Tetragonal Ba7Bi3O2 from first principles

The starting structure is a calculated one from the Alexandria database (agm005622819).

Method
The geometry is from r2SCAN (VASP, 520 eV cutoff) under symmetry constraints. Values from PBEsol (VASP) and the machine-learned potential SevenNet-l3i5 follow a separate relaxation.

Computing times, on virtual CPUs of a shared Intel Xeon server
Method | k-points | One run
r2SCAN (VASP) | 6×6×6 | 3.5 min on 12 CPUs
PBEsol (VASP) | 6×6×6 | 3.2 min on 8 CPUs
rMS-RPBEl (VASP) | 6×6×6 | 5.2 min on 6 CPUs
SevenNet-l3i5 | n/a | under 1 s on 1 CPU
One run is the wall time to compute the 12-atom cell from scratch, at fixed geometry with those k-points, plus any analysis of its bands, orbitals and charges, which differs between methods.

The density of states is a broadened average over interpolated bands, and can be 20% or more from the value at the Fermi level itself.

Structure
The crystal is tetragonal, I4/mmm (No. 139), with a = 5.368 Å, c = 29.584 Å. Its sites are O 4e (0, 0, 0.0915); Ba 2a (0, 0, 0), 4e (0, 0, 0.2014), 8g (0, 1/2, 0.0953); Bi 2b (0, 0, 1/2), 4e (0, 0, 0.3210).

Properties
Method | Formation energy (eV/atom) | Volume per atom (Å³) | Bulk modulus (GPa) | Density of states within 0.4 eV of E_F (states/eV per atom)
r2SCAN | −1.713 | 35.52 | n/a | 0.46
PBEsol | −1.543 | 33.97 | n/a | 0.45
SevenNet-l3i5 | −1.500 | 37.48 | 23 | n/a

It has no band gap in r2SCAN, and the states at the Fermi level are mainly Ba d.

Stability
At 0 K, SevenNet-l3i5 finds no imaginary vibration in a supercell of 48 atoms.